Relaxed structures: GaBNP

In a sheet of GaBNP, one Ga atom in 8 was replaced by Zn, Ge or In. All runs used one cell of 32 atoms, in which the atoms and the in-plane lattice relaxed.

A sheet of GaBNP, relaxed in r2SCAN:
32
Lattice="5.6341 -6.4754 0 5.6341 6.4754 0 0 0 16.453" pbc="T T F"
B 2.185 -1.619 6.639
N 3.573 -1.619 6.59
B 7.819 -1.619 6.639
N 9.207 -1.619 6.59
B 2.185 1.619 6.639
N 3.573 1.619 6.59
B 7.819 1.619 6.639
N 9.207 1.619 6.59
P 6.792 -3.238 6.872
P 1.157 0 6.872
P 6.792 0 6.872
P 6.792 3.238 6.872
Ga 4.444 -3.238 7.051
Ga 4.444 0 7.051
Ga 10.078 0 7.051
Ga 4.444 3.238 7.051
Ga 6.824 -3.238 9.402
Ga 1.19 0 9.402
Ga 6.824 0 9.402
Ga 6.824 3.238 9.402
P 4.477 -3.238 9.581
P 4.477 0 9.581
P 10.111 0 9.581
P 4.477 3.238 9.581
B 3.45 -1.619 9.814
B 9.084 -1.619 9.814
B 3.45 1.619 9.814
B 9.084 1.619 9.814
N 2.061 -1.619 9.863
N 7.695 -1.619 9.863
N 2.061 1.619 9.863
N 7.695 1.619 9.863

A sheet of GaBNP, relaxed in r2SCAN+D3(BJ):
32
Lattice="5.6237 -6.4649 0 5.6237 6.4649 0 0 0 16.453" pbc="T T F"
B 2.181 -1.616 6.642
N 3.569 -1.616 6.59
B 7.805 -1.616 6.642
N 9.193 -1.616 6.59
B 2.181 1.616 6.642
N 3.569 1.616 6.59
B 7.805 1.616 6.642
N 9.193 1.616 6.59
P 6.779 -3.232 6.875
P 1.155 0 6.875
P 6.779 0 6.875
P 6.779 3.232 6.875
Ga 4.437 -3.232 7.053
Ga 4.437 0 7.053
Ga 10.061 0 7.053
Ga 4.437 3.232 7.053
Ga 6.81 -3.232 9.4
Ga 1.186 0 9.4
Ga 6.81 0 9.4
Ga 6.81 3.232 9.4
P 4.468 -3.232 9.578
P 4.468 0 9.578
P 10.092 0 9.578
P 4.468 3.232 9.578
B 3.443 -1.616 9.811
B 9.067 -1.616 9.811
B 3.443 1.616 9.811
B 9.067 1.616 9.811
N 2.055 -1.616 9.863
N 7.679 -1.616 9.863
N 2.055 1.616 9.863
N 7.679 1.616 9.863

Zn substituting for Ga in a sheet of GaBNP, 1 in 8, spin-polarized, relaxed in r2SCAN:
32
Lattice="5.6447 -6.4403 0 5.6447 6.4403 0 0 0 16.453" pbc="T T F"
N 3.547 -1.639 6.474
Zn 4.524 0 6.508
N 3.547 1.639 6.474
B 2.183 -1.621 6.587
N 9.213 -1.603 6.607
B 2.183 1.621 6.587
N 9.213 1.603 6.607
B 7.835 -1.593 6.682
B 7.835 1.593 6.682
P 1.151 0 6.849
P 6.783 -3.209 6.884
P 6.783 3.209 6.884
Ga 4.435 -3.198 7.038
P 6.758 0 6.952
Ga 4.435 3.198 7.038
Ga 10.103 0 7.08
Ga 6.847 -3.227 9.38
Ga 1.205 0 9.387
Ga 6.847 3.227 9.38
P 4.493 -3.203 9.542
Ga 6.773 0 9.47
P 4.493 3.203 9.542
P 10.143 0 9.598
B 9.101 -1.615 9.806
B 9.101 1.615 9.806
N 2.088 -1.602 9.85
B 3.48 -1.586 9.899
N 7.717 -1.609 9.861
N 2.088 1.602 9.85
B 3.48 1.586 9.899
N 7.717 1.609 9.861
P 4.53 0 10.181

Zn substituting for Ga in a sheet of GaBNP, 1 in 8, spin-polarized, relaxed in PBEsol:
32
Lattice="5.6454 -6.4258 0 5.6454 6.4258 0 0 0 16.453" pbc="T T F"
N 3.537 -1.629 6.489
Zn 4.513 0 6.545
N 3.537 1.629 6.489
B 2.168 -1.616 6.596
N 9.201 -1.6 6.614
B 2.168 1.616 6.596
N 9.201 1.6 6.614
B 7.82 -1.589 6.692
B 7.82 1.589 6.692
P 6.773 -3.202 6.888
P 1.137 0 6.85
P 6.773 3.202 6.888
P 6.745 0 6.96
Ga 4.426 -3.19 7.051
Ga 10.093 0 7.095
Ga 4.426 3.19 7.051
Ga 6.859 -3.221 9.366
Ga 1.215 0 9.372
Ga 6.859 3.221 9.366
P 4.505 -3.195 9.532
Ga 6.777 0 9.461
P 4.505 3.195 9.532
P 10.157 0 9.59
N 2.102 -1.598 9.839
B 9.117 -1.612 9.796
N 2.102 1.598 9.839
B 9.117 1.612 9.796
B 3.498 -1.578 9.886
N 7.73 -1.605 9.851
B 3.498 1.578 9.886
N 7.73 1.605 9.851
P 4.544 0 10.178

Zn substituting for Ga in a sheet of GaBNP, 1 in 8, spin-polarized, relaxed in r2SCAN+D3(BJ):
32
Lattice="5.6356 -6.4274 0 5.6356 6.4274 0 0 0 16.453" pbc="T T F"
N 3.542 -1.635 6.477
Zn 4.519 0 6.516
N 3.542 1.635 6.477
B 2.178 -1.618 6.59
N 9.2 -1.6 6.607
B 2.178 1.618 6.59
N 9.2 1.6 6.607
B 7.823 -1.589 6.684
B 7.823 1.589 6.684
P 6.771 -3.202 6.886
P 1.147 0 6.851
P 6.771 3.202 6.886
Ga 4.429 -3.191 7.042
P 6.747 0 6.957
Ga 4.429 3.191 7.042
Ga 10.088 0 7.083
Ga 6.835 -3.221 9.378
Ga 1.202 0 9.383
Ga 6.835 3.221 9.378
P 4.486 -3.196 9.538
Ga 6.759 0 9.467
P 4.486 3.196 9.538
P 10.127 0 9.595
N 2.084 -1.599 9.847
B 9.086 -1.612 9.804
N 2.084 1.599 9.847
B 9.086 1.612 9.804
B 3.475 -1.581 9.895
N 7.704 -1.606 9.86
B 3.475 1.581 9.895
N 7.704 1.606 9.86
P 4.524 0 10.181

Ge substituting for Ga in a sheet of GaBNP, 1 in 8, relaxed in r2SCAN:
32
Lattice="5.6286 -6.4475 0 5.6286 6.4475 0 0 0 16.453" pbc="T T F"
B 2.168 -1.585 6.621
N 3.58 -1.57 6.591
B 7.78 -1.636 6.6
N 9.17 -1.616 6.577
B 2.168 1.585 6.621
N 3.58 1.57 6.591
B 7.78 1.636 6.6
N 9.17 1.616 6.577
P 6.777 -3.247 6.864
P 1.131 0 6.864
P 6.769 0 6.895
P 6.777 3.247 6.864
Ga 4.438 -3.231 7.095
Ge 4.435 0 7.141
Ga 10.043 0 7.078
Ga 4.438 3.231 7.095
Ga 6.826 -3.22 9.378
Ga 1.187 0 9.384
Ga 6.844 0 9.392
Ga 6.826 3.22 9.378
P 4.488 0 9.541
P 4.49 -3.224 9.573
P 10.113 0 9.566
P 4.49 3.224 9.573
B 3.456 -1.624 9.829
B 9.093 -1.611 9.828
B 3.456 1.624 9.829
B 9.093 1.611 9.828
N 2.071 -1.61 9.863
N 7.702 -1.615 9.875
N 2.071 1.61 9.863
N 7.702 1.615 9.875

Ge substituting for Ga in a sheet of GaBNP, 1 in 8, relaxed in PBEsol:
32
Lattice="5.628 -6.4394 0 5.628 6.4394 0 0 0 16.453" pbc="T T F"
B 2.155 -1.584 6.631
N 3.569 -1.571 6.595
B 7.765 -1.633 6.608
N 9.158 -1.614 6.584
B 2.155 1.584 6.631
N 3.569 1.571 6.595
B 7.765 1.633 6.608
N 9.158 1.614 6.584
P 6.765 -3.243 6.869
P 1.12 0 6.871
P 6.762 0 6.904
P 6.765 3.243 6.869
Ga 4.427 -3.227 7.107
Ga 10.032 0 7.09
Ga 4.427 3.227 7.107
Ge 4.426 0 7.151
Ga 6.835 -3.216 9.363
Ga 1.197 0 9.369
Ga 6.852 0 9.382
Ga 6.835 3.216 9.363
P 4.497 0 9.544
P 4.5 -3.22 9.57
P 10.123 0 9.56
P 4.5 3.22 9.57
B 3.47 -1.623 9.821
B 9.105 -1.609 9.819
B 3.47 1.623 9.821
B 9.105 1.609 9.819
N 2.081 -1.608 9.854
N 7.711 -1.613 9.868
N 2.081 1.608 9.854
N 7.711 1.613 9.868

Ge substituting for Ga in a sheet of GaBNP, 1 in 8, relaxed in r2SCAN+D3(BJ):
32
Lattice="5.6179 -6.4365 0 5.6179 6.4365 0 0 0 16.453" pbc="T T F"
B 2.164 -1.583 6.624
N 3.576 -1.568 6.591
B 7.765 -1.633 6.602
N 9.154 -1.613 6.577
B 2.164 1.583 6.624
N 3.576 1.568 6.591
B 7.765 1.633 6.602
N 9.154 1.613 6.577
P 6.764 -3.242 6.866
P 1.129 0 6.866
P 6.756 0 6.898
P 6.764 3.242 6.866
Ga 4.43 -3.226 7.097
Ge 4.428 0 7.142
Ga 10.025 0 7.08
Ga 4.43 3.226 7.097
Ga 6.812 -3.215 9.375
Ga 1.184 0 9.382
Ga 6.83 0 9.391
Ga 6.812 3.215 9.375
P 4.479 0 9.538
P 4.482 -3.219 9.571
P 10.094 0 9.563
P 4.482 3.219 9.571
B 3.45 -1.622 9.827
B 9.075 -1.609 9.826
B 3.45 1.622 9.827
B 9.075 1.609 9.826
N 2.065 -1.607 9.862
N 7.685 -1.612 9.875
N 2.065 1.607 9.862
N 7.685 1.612 9.875

In substituting for Ga in a sheet of GaBNP, 1 in 8, relaxed in r2SCAN:
32
Lattice="5.6771 -6.5146 0 5.6771 6.5146 0 0 0 16.453" pbc="T T F"
N 3.515 -1.744 6.508
N 3.515 1.744 6.508
B 2.14 -1.673 6.607
B 7.918 -1.627 6.648
N 9.303 -1.616 6.583
B 7.918 1.627 6.648
N 9.303 1.616 6.583
B 2.14 1.673 6.607
P 6.817 -3.216 6.88
P 1.16 0 6.859
P 6.948 0 6.93
P 6.817 3.216 6.88
Ga 4.465 -3.275 7.041
In 4.496 0 7.026
Ga 4.465 3.275 7.041
Ga 10.172 0 7.06
Ga 6.884 -3.256 9.396
Ga 1.206 0 9.394
Ga 6.884 3.256 9.396
Ga 6.891 0 9.454
P 4.511 -3.255 9.563
P 10.189 0 9.588
P 4.511 3.255 9.563
N 2.085 -1.628 9.839
B 3.478 -1.627 9.83
B 9.157 -1.632 9.818
P 4.527 0 9.757
N 2.085 1.628 9.839
B 3.478 1.627 9.83
B 9.157 1.632 9.818
N 7.767 -1.635 9.877
N 7.767 1.635 9.877

In substituting for Ga in a sheet of GaBNP, 1 in 8, relaxed in PBEsol:
32
Lattice="5.6754 -6.5041 0 5.6754 6.5041 0 0 0 16.453" pbc="T T F"
N 3.503 -1.737 6.52
N 3.503 1.737 6.52
B 2.124 -1.667 6.618
N 9.288 -1.613 6.59
N 9.288 1.613 6.59
B 2.124 1.667 6.618
B 7.901 -1.626 6.655
B 7.901 1.626 6.655
P 6.804 -3.211 6.885
P 1.148 0 6.869
P 6.934 0 6.938
P 6.804 3.211 6.885
Ga 4.454 -3.269 7.054
In 4.486 0 7.05
Ga 10.157 0 7.074
Ga 4.454 3.269 7.054
Ga 6.892 -3.251 9.381
Ga 1.215 0 9.381
Ga 6.9 0 9.439
Ga 6.892 3.251 9.381
P 4.521 -3.25 9.554
P 10.197 0 9.581
P 4.521 3.25 9.554
N 2.096 -1.626 9.83
B 3.492 -1.625 9.82
B 9.169 -1.63 9.809
P 4.538 0 9.751
N 2.096 1.626 9.83
B 3.492 1.625 9.82
B 9.169 1.63 9.809
N 7.776 -1.633 9.868
N 7.776 1.633 9.868

In substituting for Ga in a sheet of GaBNP, 1 in 8, relaxed in r2SCAN+D3(BJ):
32
Lattice="5.6664 -6.5037 0 5.6664 6.5037 0 0 0 16.453" pbc="T T F"
N 3.51 -1.741 6.507
N 3.51 1.741 6.507
B 2.135 -1.67 6.609
N 9.288 -1.613 6.583
N 9.288 1.613 6.583
B 2.135 1.67 6.609
B 7.904 -1.624 6.65
B 7.904 1.624 6.65
P 6.804 -3.21 6.883
P 1.158 0 6.862
P 6.936 0 6.935
P 6.804 3.21 6.883
Ga 4.458 -3.27 7.043
In 4.489 0 7.03
Ga 4.458 3.27 7.043
Ga 10.154 0 7.062
Ga 6.869 -3.251 9.394
Ga 1.201 0 9.392
Ga 6.869 3.251 9.394
Ga 6.876 0 9.453
P 4.502 -3.25 9.559
P 10.17 0 9.585
P 4.502 3.25 9.559
N 2.079 -1.625 9.838
B 3.471 -1.624 9.827
B 9.139 -1.629 9.816
P 4.519 0 9.756
N 2.079 1.625 9.838
B 3.471 1.624 9.827
B 9.139 1.629 9.816
N 7.75 -1.633 9.877
N 7.75 1.633 9.877
